Relaxed structures: HfPtNiZn

One point defect at a time was put into HfPtNiZn: Ni-on-Pt antisite; Hf-on-Pt antisite. The perfect cell has 32 atoms. Its lattice was held, and the atoms relaxed.

HfPtNiZn (I-4m2), relaxed in SG4 (VASP):
{"group": "I-4m2", "cell": {"a": 3.958, "c": 7.451}, "sites": [["Hf", "2a", 0, 0, 0], ["Ni", "2d", 0, 0.5, 0.75], ["Pt", "2c", 0, 0.5, 0.25], ["Zn", "2b", 0, 0, 0.5]]}

A neutral Ni-on-Pt antisite in HfPtNiZn (I-4m2), 32-atom cell, relaxed in r2SCAN (our DFT code):
{"group": "I-4m2", "cell": {"a": 7.963, "c": 14.969}, "sites": [["Hf", "8i", 0, 0.2467, 0.8769], ["Hf", "8i", 0, 0.2506, 0.3748], ["Ni", "2a", 0, 0, 0], ["Ni", "2c", 0, 0.5, 0.25], ["Ni", "2d", 0, 0.5, 0.75], ["Ni", "4e", 0, 0, 0.2487], ["Ni", "8g", 0.2487, 0.2487, 0], ["Pt", "2b", 0, 0, 0.5], ["Pt", "4f", 0, 0.5, 0.5003], ["Pt", "8h", 0.2498, 0.2502, 0.25], ["Zn", "8i", 0, 0.2458, 0.1197], ["Zn", "8i", 0, 0.2508, 0.6254]]}

A neutral Ni-on-Pt antisite in HfPtNiZn (I-4m2), 32-atom cell, relaxed in PBEsol (our DFT code):
{"group": "I-4m2", "cell": {"a": 7.913, "c": 14.933}, "sites": [["Hf", "8i", 0, 0.2466, 0.877], ["Hf", "8i", 0, 0.2505, 0.3748], ["Ni", "2a", 0, 0, 0], ["Ni", "2c", 0, 0.5, 0.25], ["Ni", "2d", 0, 0.5, 0.75], ["Ni", "4e", 0, 0, 0.2487], ["Ni", "8g", 0.249, 0.249, 0], ["Pt", "2b", 0, 0, 0.5], ["Pt", "4f", 0, 0.5, 0.5003], ["Pt", "8h", 0.2499, 0.2501, 0.25], ["Zn", "8i", 0, 0.246, 0.12], ["Zn", "8i", 0, 0.2509, 0.6255]]}

A neutral Ni-on-Pt antisite in HfPtNiZn (I-4m2), 32-atom cell, relaxed in SG4 (VASP):
{"group": "I-4m2", "cell": {"a": 7.916, "c": 14.901}, "sites": [["Hf", "8i", 0, 0.2469, 0.8769], ["Hf", "8i", 0, 0.2506, 0.3748], ["Ni", "2a", 0, 0, 0], ["Ni", "2c", 0, 0.5, 0.25], ["Ni", "2d", 0, 0.5, 0.75], ["Ni", "4e", 0, 0, 0.2487], ["Ni", "8g", 0.2492, 0.2492, 0], ["Pt", "2b", 0, 0, 0.5], ["Pt", "4f", 0, 0.5, 0.5002], ["Pt", "8h", 0.2499, 0.2501, 0.25], ["Zn", "8i", 0, 0.2461, 0.1204], ["Zn", "8i", 0, 0.2508, 0.6254]]}

A neutral Hf-on-Pt antisite in HfPtNiZn (I-4m2), 32-atom cell, relaxed in r2SCAN (our DFT code):
{"group": "I-4m2", "cell": {"a": 7.963, "c": 14.969}, "sites": [["Hf", "2a", 0, 0, 0], ["Hf", "8i", 0, 0.2513, 0.3768], ["Hf", "8i", 0, 0.2596, 0.8684], ["Ni", "2c", 0, 0.5, 0.25], ["Ni", "2d", 0, 0.5, 0.75], ["Ni", "4e", 0, 0, 0.2486], ["Ni", "8g", 0.2463, 0.2463, 0], ["Pt", "2b", 0, 0, 0.5], ["Pt", "4f", 0, 0.5, 0.5008], ["Pt", "8h", 0.2479, 0.2521, 0.25], ["Zn", "8i", 0, 0.2441, 0.6244], ["Zn", "8i", 0, 0.2478, 0.1274]]}

A neutral Hf-on-Pt antisite in HfPtNiZn (I-4m2), 32-atom cell, relaxed in PBEsol (our DFT code):
{"group": "I-4m2", "cell": {"a": 7.913, "c": 14.933}, "sites": [["Hf", "2a", 0, 0, 0], ["Hf", "8i", 0, 0.251, 0.3767], ["Hf", "8i", 0, 0.2585, 0.8689], ["Ni", "2c", 0, 0.5, 0.25], ["Ni", "2d", 0, 0.5, 0.75], ["Ni", "4e", 0, 0, 0.2491], ["Ni", "8g", 0.2474, 0.2474, 0], ["Pt", "2b", 0, 0, 0.5], ["Pt", "4f", 0, 0.5, 0.5008], ["Pt", "8h", 0.248, 0.252, 0.25], ["Zn", "8i", 0, 0.2447, 0.6246], ["Zn", "8i", 0, 0.2481, 0.1272]]}

A neutral Hf-on-Pt antisite in HfPtNiZn (I-4m2), 32-atom cell, relaxed in SG4 (VASP):
{"group": "I-4m2", "cell": {"a": 7.916, "c": 14.901}, "sites": [["Hf", "2a", 0, 0, 0], ["Hf", "8i", 0, 0.251, 0.3767], ["Hf", "8i", 0, 0.2588, 0.8687], ["Ni", "2c", 0, 0.5, 0.25], ["Ni", "2d", 0, 0.5, 0.75], ["Ni", "4e", 0, 0, 0.2489], ["Ni", "8g", 0.2474, 0.2474, 0], ["Pt", "2b", 0, 0, 0.5], ["Pt", "4f", 0, 0.5, 0.5008], ["Pt", "8h", 0.248, 0.252, 0.25], ["Zn", "8i", 0, 0.2447, 0.6247], ["Zn", "8i", 0, 0.2484, 0.1273]]}
